Orthorhombic ZnHg3Te4 from first principles

ZnHg3Te4 was derived from CdHg3Te4 (Pmn21) by replacing Cd by Zn.

How was it computed?
We optimised the atoms and lattice with plane-wave r2SCAN in VASP, keeping the symmetry. We then ran the hybrid HSE06 (VASP) on the result. For comparison we relaxed it with PBEsol (VASP) and the machine-learned potential PET-MAD-S 1.6.

Computing times, on virtual CPUs of a shared Intel Xeon server
Method | k-points | One run
r2SCAN (VASP) | 3×4×4 | not given
r2SCAN (GPAW) | 3×4×4 | 27 min on 8 CPUs
PBEsol (VASP) | 3×4×4 | not given
HSE06 (VASP) | 2×2×2 | not given
SCAN0 (VASP) | 2×2×2 | not given
PET-MAD-S 1.6 | n/a | under 1 s on 1 CPU
One run is the wall time to compute the 16-atom cell from scratch, at fixed geometry with those k-points, plus any analysis of its bands, orbitals and charges, which differs between methods.

Spin-orbit coupling is left out of the properties listed below, though the crystal holds Hg and Te.

What does the calculation predict?
Property | Method and value
Band gap (eV) | r2SCAN gives 0.03, HSE06 gives 0.45, PBEsol gives 0.00
Formation energy (eV/atom) | r2SCAN gives −0.277, PBEsol gives −0.197, PET-MAD-S 1.6 gives −0.303
Volume per atom (Å³) | r2SCAN gives 33.65, PBEsol gives 32.80, PET-MAD-S 1.6 gives 33.60
Bulk modulus (GPa) | PET-MAD-S 1.6 gives 41

The r2SCAN gap is so narrow that the bands may be crossed or inverted. In GPAW, r2SCAN gives a band gap of 0.13 eV. SCAN0 typically makes a semiconductor's gap 0.7 eV too wide. The hybrid SCAN0 in the program VASP disagrees on the band gap, giving 1.00 eV.

What is known of its stability?
At 0 K, PET-MAD-S 1.6 finds no imaginary vibration in a supercell of 64 atoms.

Where are the atoms?
The crystal is orthorhombic, Pmn21 (No. 31), with a = 9.113 Å, b = 7.882 Å, c = 7.496 Å. Its sites are Zn 2a (0, 0.168, 0.499); Te 2a (0, 0.852, 0.380), 2a (0, 0.173, 0.853), 4b (0.239, 0.326, 0.382); Hg 2a (0, 0.841, 0.000), 4b (0.251, 0.331, 0.003). Zn has 4 Te at 2.65 to 2.66 Å; Hg has 4 Te at 2.84 to 2.86 Å.